Computed properties of Ta3NbRu4 (Imm2)

This crystal was built from TaRu (Cmmm) by replacing 25% of the Ta by Nb in an ordered pattern.

r2SCAN: meta-GGA DFT (our DFT code), gave the structure
PBEsol: plane-wave DFT (our DFT code), relaxed for itself
RPA@r2SCAN: random-phase approximation (VASP), at the r2SCAN geometry
PET-OMAD-S: machine-learned potential, relaxed for itself

Computing times, on virtual CPUs of a shared AMD EPYC server
Method | k-points | One run
r2SCAN (our DFT code) | 9×9×9 | 2.6 min on 1 CPU
PBEsol (our DFT code) | 9×9×9 | 88 s on 1 CPU
SCAN (VASP) | 9×9×9 | not given
RPA@r2SCAN (VASP) | n/a | not given
PET-OMAD-S | n/a | under 1 s on 1 CPU
One run is the wall time to compute the 8-atom cell from scratch, at fixed geometry with those k-points, plus any analysis of its bands, orbitals and charges, which differs between methods. The RPA's time for a cell covers about twenty starts of its program, on the primitive cell and several k-meshes, which count as one run.

The RPA's numerical error is about 5 meV per atom in a crystal with a clear gap and 15 in one without, or at times three times that, so it doesn't resolve smaller differences. The density of states is a broadened average over interpolated bands, and can be 20% or more from the value at the Fermi level itself.

The crystal is orthorhombic (Imm2). Its primitive cell in POSCAR format:
Ta3NbRu4
1.0
3.0637 -3.3901 3.0312
3.0637 3.3901 3.0312
-3.0637 -3.3901 3.0312
Ru Nb Ta
4 1 3
Direct
0.7282 0.0217 0.7495
0.7282 0.5223 0.25
0.2722 0.4777 0.7495
0.2722 0.9783 0.25
0.2344 0 0.7656
0.2366 0.5 0.2634
0.7642 0 0.2358
0.7639 0.5 0.7361

At 0 K, r2SCAN finds no imaginary vibration at the zone centre. In RPA@r2SCAN (VASP), at the r2SCAN geometry, this crystal's energy of mixing from TaRu and NbRu in the Cmmm structure is −8.5 meV/atom. Between two structures, the frozen 4f shell of Ta can add up to 5 meV per atom for each 1% by which their volumes differ.

Formation energy (eV/atom): r2SCAN gives −0.346, PBEsol gives −0.283, RPA@r2SCAN gives −0.333, PET-OMAD-S gives −0.283
Volume per atom (Å³): r2SCAN gives 15.74, PBEsol gives 15.48, PET-OMAD-S gives 15.45
Bulk modulus (GPa): PBEsol gives 268, PET-OMAD-S gives 251
Density of states within 0.4 eV of E_F (states/eV per atom): r2SCAN gives 0.81, PBEsol gives 0.87
Shear modulus (GPa): PBEsol gives 63, PET-OMAD-S gives 63
Debye temperature from elasticity (K): PBEsol gives 287, PET-OMAD-S gives 287

It has no band gap in r2SCAN, and the states at the Fermi level are mainly Ru d and Ta d.